Relaxed structures: Ge2SSe3

The amount of As in Ge2SSe3 was varied, by putting it in place of one Se atom (site 3 of 3) in cells of 36, 24 and 12 atoms. In each cell the atoms and the lattice relaxed.

As substituting for Se (site 3 of 3) in Ge2SSe3 (Cm), 5.56% As, spin-polarized, relaxed in r2SCAN+D3(BJ):
36
Lattice="5.5526 -9.0959 -0.3436 -5.5526 -9.0959 0.3436 -4.911 0 -9.8102" pbc="T T T"
Ge -4.911 -13.63 -9.802
Ge -4.944 -10.62 -9.757
Ge -4.944 -7.572 -9.757
Ge -4.911 -4.562 -9.802
Se -1.098 -12.151 -9.585
Se -1.098 -6.041 -9.585
As -6.748 -9.096 -9.179
S 0.887 -9.096 -8.544
S -4.524 -12.161 -8.165
S -4.524 -6.031 -8.165
Se -2.849 -15.12 -6.705
Se -2.849 -3.072 -6.705
Se -2.819 -9.096 -6.62
Se -0.705 -12.123 -5.427
Se -0.705 -6.069 -5.427
Se -6.298 -9.096 -5.233
Ge -2.451 -16.658 -4.961
Ge -2.451 -1.534 -4.961
Ge -2.427 -13.657 -4.897
Ge -2.427 -4.535 -4.897
Ge -2.422 -10.603 -4.846
Ge -2.422 -7.589 -4.846
Se 1.417 -9.096 -4.671
Se -4.12 -12.136 -4.252
Se -4.12 -6.056 -4.252
S -2.04 -15.196 -3.317
S -2.04 -2.996 -3.317
S -2.028 -9.096 -3.228
Se -0.346 -12.118 -1.764
Se -0.346 -6.074 -1.764
Se -5.961 -9.096 -1.469
Se 1.718 -9.096 -0.457
Se -3.852 -12.093 -0.188
Se -3.852 -6.098 -0.188
Ge -0.062 -16.689 -0.02
Ge -0.062 -1.503 -0.02

As substituting for Se (site 3 of 3) in Ge2SSe3 (Cm), 5.56% As, spin-polarized, relaxed in rVV10:
36
Lattice="5.5677 -9.2477 -0.211 -5.5677 -9.2477 0.211 -5.1532 0 -9.7208" pbc="T T T"
Ge -5.14 -13.857 -9.717
Ge -5.14 -4.638 -9.717
Ge -5.197 -10.789 -9.564
Ge -5.197 -7.707 -9.564
Se -1.388 -12.362 -9.401
Se -1.388 -6.133 -9.401
As -7.025 -9.248 -8.88
S 0.632 -9.248 -8.352
S -4.721 -12.423 -8.003
S -4.721 -6.073 -8.003
Se -2.988 -15.339 -6.745
Se -2.988 -3.156 -6.745
Se -2.929 -9.248 -6.582
Se -0.758 -12.321 -5.363
Se -6.397 -9.248 -5.411
Se -0.758 -6.174 -5.363
Ge -2.593 -16.93 -4.975
Ge -2.593 -1.566 -4.975
Ge -2.54 -13.883 -4.861
Ge -2.54 -4.612 -4.861
Ge -2.529 -10.78 -4.758
Ge -2.529 -7.716 -4.758
Se 1.249 -9.248 -4.529
Se -4.287 -12.346 -4.199
Se -4.287 -6.149 -4.199
S -2.147 -15.483 -3.273
S -2.147 -3.013 -3.273
S -2.121 -9.248 -3.099
Se -0.353 -12.263 -1.763
Se -0.353 -6.232 -1.763
Se -6.02 -9.248 -1.716
Se 1.76 -9.248 -0.399
Se -3.816 -12.278 -0.345
Se -3.816 -6.217 -0.345
Ge -0.089 -16.964 -0.083
Ge -0.089 -1.531 -0.083

As substituting for Se (site 3 of 3) in Ge2SSe3 (Cm), 8.33% As, spin-polarized, relaxed in r2SCAN+D3(BJ):
24
Lattice="3.0884 6.0646 -5.193 3.0884 -6.0646 -5.193 -4.9825 0 -9.7543" pbc="T T T"
S 1.484 0 -18.517
Se -0.173 -3.053 -15.465
Se -0.173 3.053 -15.465
Ge -1.878 -1.506 -14.916
Ge -1.878 1.506 -14.916
Se 2.01 0 -14.678
S -1.484 0 -13.297
Se 0.201 -2.993 -11.845
Se 0.201 2.993 -11.845
Se 2.323 0 -10.564
Ge 0.609 -4.53 -10.111
Ge 0.609 4.53 -10.111
Ge 0.579 -1.52 -10.016
Ge 0.579 1.52 -10.016
As -1.207 0 -9.377
S 1.038 -3.087 -8.462
S 1.038 3.087 -8.462
Se 2.738 0 -6.943
Se -0.774 0 -5.544
Ge 3.056 -4.561 -5.196
Ge 3.056 4.561 -5.196
Se 1.372 -3.013 -4.599
Se 1.372 3.013 -4.599
Se -0.389 0 -1.793

As substituting for Se (site 3 of 3) in Ge2SSe3 (Cm), 8.33% As, spin-polarized, relaxed in rVV10:
24
Lattice="2.974 6.1641 -4.9945 2.974 -6.1641 -4.9945 -5.2603 0 -9.6564" pbc="T T T"
S 0.972 0 -18.038
Se -0.497 -3.115 -15.16
Se -0.497 3.115 -15.16
Ge -2.249 -1.532 -14.599
Ge -2.249 1.532 -14.599
Se 1.576 0 -14.285
S -1.838 0 -12.938
Se -0.08 -2.965 -11.626
Se -0.08 2.965 -11.626
Se 2.119 0 -10.269
Ge 0.337 -4.594 -9.912
Ge 0.337 4.594 -9.912
Ge 0.317 -1.533 -9.682
Ge 0.317 1.533 -9.682
As -1.497 0 -8.951
S 0.822 -3.213 -8.179
S 0.822 3.213 -8.179
Se 2.642 0 -6.772
Se -0.877 0 -5.588
Ge 2.928 -4.633 -5.044
Ge 2.928 4.633 -5.044
Se 1.201 -3.056 -4.429
Se 1.201 3.056 -4.429
Se -0.425 0 -1.892

As substituting for Se (site 3 of 3) in Ge2SSe3 (Cm), 16.7% As, spin-polarized, relaxed in r2SCAN+D3(BJ):
12
Lattice="0 -6.0731 0 -5.6087 3.0365 0.3186 0.6008 3.0365 -9.943" pbc="T T T"
Ge 0.528 -1.524 -9.929
Ge 0.528 1.524 -9.929
As -1.3 0 -9.437
S -4.708 0 -7.986
Se -2.928 3.037 -6.546
Se -0.761 0 -5.466
Ge -2.449 -1.529 -4.795
Ge -2.449 1.529 -4.795
Se -4.118 0 -4.115
S -1.971 -3.037 -3.2
Se -0.308 0 -1.798
Se -3.911 0 -0.139

As substituting for Se (site 3 of 3) in Ge2SSe3 (Cm), 16.7% As, spin-polarized, relaxed in rVV10:
12
Lattice="0 -6.1774 0 -5.6807 3.0887 0.1368 0.3063 3.0887 -9.5896" pbc="T T T"
Ge 0.176 -1.542 -9.542
Ge 0.176 1.542 -9.542
As -1.681 0 -8.955
S -5.047 0 -7.771
Se -3.122 3.089 -6.532
Se -0.849 0 -5.447
Ge -2.592 -1.558 -4.739
Ge -2.592 1.558 -4.739
Se -4.303 0 -4.046
S -2.065 -3.089 -3.114
Se -0.392 0 -1.817
Se -3.981 0 -0.319
